Computed properties of Mo2SbTe3 (P-3m1)

Mo2SbTe3 was built from Bi2SbTe3 (P-3m1) by replacing Bi by Mo.

How was it computed?
Structure relaxed by r2SCAN+rVV10 in the program VASP. Also run on that structure: BEEF-vdW (VASP). Relaxed separately: rev-vdW-DF2 (VASP).

Computing times, on virtual CPUs of a shared Intel Xeon server
Method | k-points | One run
r2SCAN+rVV10 (VASP) | 9×9×2 | 6.1 min on 16 CPUs
rev-vdW-DF2 (VASP) | 9×9×2 | 2.8 min on 16 CPUs
BEEF-vdW (VASP) | 9×9×2 | 7.4 min on 2 CPUs
HSE06 (VASP) | 5×5×1 | 8.7 min on 16 CPUs
HSE03 (VASP) | 5×5×1 | 8 min on 16 CPUs
One run is the wall time to compute the 12-atom cell from scratch, at fixed geometry with those k-points, plus any analysis of its bands, orbitals and charges, which differs between methods.

An atom moved by 0.8 Å as the cell relaxed, so its bonds may not be those that it was built with. The cell's proportions changed by 55% as it relaxed. A machine-learned potential finds that this structure, once disturbed, distorts and gains at least 95 meV per atom. BEEF-vdW is a GGA with nonlocal correlation for dispersion forces, fitted with surface chemistry in mind. The density of states is a broadened average over interpolated bands, and can be 20% or more from the value at the Fermi level itself.

What does the calculation predict?
Method | Formation energy (eV/atom) | Volume per atom (Å³) | Density of states within 0.4 eV of E_F (states/eV per atom)
r2SCAN+rVV10 | 0.158 | 24.16 | 0.73
rev-vdW-DF2 | 0.141 | 23.89 | 0.79
BEEF-vdW | n/a | n/a | 0.79

It has no band gap in r2SCAN+rVV10, and the states at the Fermi level are mainly Mo d. In Quantum ESPRESSO, rev-vdW-DF2 gives a formation energy of 0.182 eV/atom (while in VASP it gives 0.141 eV/atom).

What is known of its stability?
In r2SCAN+rVV10 it is unstable against its elements.

Where are the atoms?
The crystal is trigonal (P-3m1). Its primitive cell in extended XYZ format, in Å:
12
Lattice="0 2.948 1.702 0 -2.948 1.702 28.8885 0 0" pbc="T T T"
Sb 15.65 -0.983 1.702
Sb 13.238 0.983 1.702
Te 9.718 0 0
Te 19.171 0 0
Te 1.88 -0.983 1.702
Te 27.008 0.983 1.702
Te 23.089 -0.983 1.702
Te 5.799 0.983 1.702
Mo 3.701 0 0
Mo 25.187 0 0
Mo 7.895 -0.983 1.702
Mo 20.993 0.983 1.702